Relaxed structures: Zn4S2SeTe

Films of Zn4S2SeTe with (010) faces were cut to different thicknesses. Each has the bulk's composition, and bare surfaces. Indices refer to the conventional cell of the ordered crystal (Cm). The in-plane lattice was held at the bulk's, and all atoms relaxed.

The (010) surface of Zn4S2SeTe (Cm), 4.0 Å film, relaxed in PBE (GPAW):
16
Lattice="6.9702 -0.0003 0 -2.3621 13.1274 0 0 0 15.0185" pbc="T T F"
Te 3.322 2.278 5.905
Se 0.948 5.725 6.275
S 3.298 12.094 6.549
S -1.376 8.949 6.623
Zn 1.247 3.421 6.981
Zn 3.696 0.007 7.14
Zn -1.036 6.756 7.227
Zn 3.695 9.996 7.407
Zn 4.877 3.433 7.612
Zn 0.145 0.193 7.792
Zn 2.515 6.571 7.879
Zn 0.066 9.985 8.037
S -0.195 2.385 8.395
S 4.479 5.53 8.47
Se -0.233 12.288 8.743
Te 2.141 8.842 9.113

The (010) surface of Zn4S2SeTe (Cm), 6.1 Å film, relaxed in PBE (GPAW):
24
Lattice="6.9702 -0.0003 0 -2.3621 13.1274 0 0 0 17.0369" pbc="T T F"
Te 3.499 2.482 6.163
Se 0.978 5.699 6.367
S -1.236 8.974 6.458
S 3.536 12.319 6.479
Zn 3.807 0.022 6.899
Zn 1.189 3.369 6.925
Zn 3.785 10.084 6.859
Zn -1.12 6.74 6.98
S -0.169 2.362 8.518
Zn 4.551 3.241 8.518
S 4.457 5.653 8.518
Zn 2.115 6.27 8.518
Te 2.168 8.911 8.518
Zn -0.335 9.704 8.518
Se -0.138 12.206 8.518
Zn 4.47 13.083 8.518
Zn 3.807 0.022 10.138
Zn 1.189 3.369 10.112
Zn -1.12 6.74 10.057
Zn 3.785 10.084 10.178
S -1.236 8.974 10.579
S 3.536 12.319 10.558
Se 0.978 5.699 10.67
Te 3.499 2.482 10.874

The (010) surface of Zn4S2SeTe (Cm), 8.1 Å film, relaxed in PBE (GPAW):
32
Lattice="6.9702 -0.0003 0 -2.3621 13.1274 0 0 0 19.0554" pbc="T T F"
Te 3.479 2.455 6.053
Se 1.026 5.695 6.35
S -1.228 8.99 6.447
S 3.492 12.331 6.499
Zn 3.813 10.114 6.936
Zn 3.776 0.05 6.986
Zn 1.26 3.384 7.023
Zn -1.017 6.788 7.067
Zn 4.656 3.306 8.268
Zn 2.274 6.333 8.368
Zn -0.287 9.753 8.433
Zn 4.459 13.118 8.468
S -0.13 2.391 8.576
S 4.569 5.687 8.559
Te 2.218 8.958 8.596
Se -0.162 12.227 8.581
Te 3.399 2.395 10.46
Se 1.019 5.664 10.474
S -1.311 8.954 10.479
S 3.388 12.251 10.496
Zn 0.894 3.189 10.623
Zn 5.64 6.554 10.587
Zn 1.093 12.896 10.687
Zn 3.475 9.869 10.787
Zn 0.164 0.224 11.988
Zn 0.079 9.948 12.033
Zn 4.994 3.55 12.119
Zn 2.595 6.614 12.07
S -0.047 2.427 12.608
S 4.673 5.768 12.557
Se -0.155 12.259 12.706
Te 2.298 9.018 13.003

The (010) surface of Zn4S2SeTe (Cm), 10.1 Å film, relaxed in PBE (GPAW):
40
Lattice="6.9702 -0.0003 0 -2.3621 13.1274 0 0 0 21.0739" pbc="T T F"
Te 3.504 2.483 6.083
Se 1.02 5.704 6.382
S -1.178 9.004 6.479
S 3.557 12.375 6.515
Zn 3.863 10.147 6.866
Zn 3.826 0.066 6.962
Zn 1.266 3.392 7.017
Zn -1.027 6.796 7.08
Zn 4.649 3.316 8.329
Zn 2.236 6.329 8.437
Zn 6.866 0.006 8.521
Te 2.233 8.96 8.459
Zn -0.265 9.747 8.504
Se -0.122 12.228 8.541
S -0.129 2.396 8.562
S 4.541 5.697 8.565
Te 3.434 2.445 10.537
Zn 0.895 3.204 10.537
Se 0.996 5.676 10.537
Zn 5.599 6.546 10.537
S -1.272 8.955 10.537
Zn 3.532 9.911 10.537
S 3.479 12.296 10.537
Zn 1.182 12.933 10.537
S -0.129 2.396 12.512
S 4.541 5.697 12.509
Se -0.122 12.228 12.533
Zn 6.866 0.006 12.553
Zn 2.236 6.329 12.637
Te 2.233 8.96 12.615
Zn -0.265 9.747 12.57
Zn 4.649 3.316 12.745
Zn -1.027 6.796 13.994
Zn 3.826 0.066 14.112
Zn 1.266 3.392 14.057
Zn 3.863 10.147 14.208
S -1.178 9.004 14.595
S 3.557 12.375 14.559
Se 1.02 5.704 14.691
Te 3.504 2.483 14.991
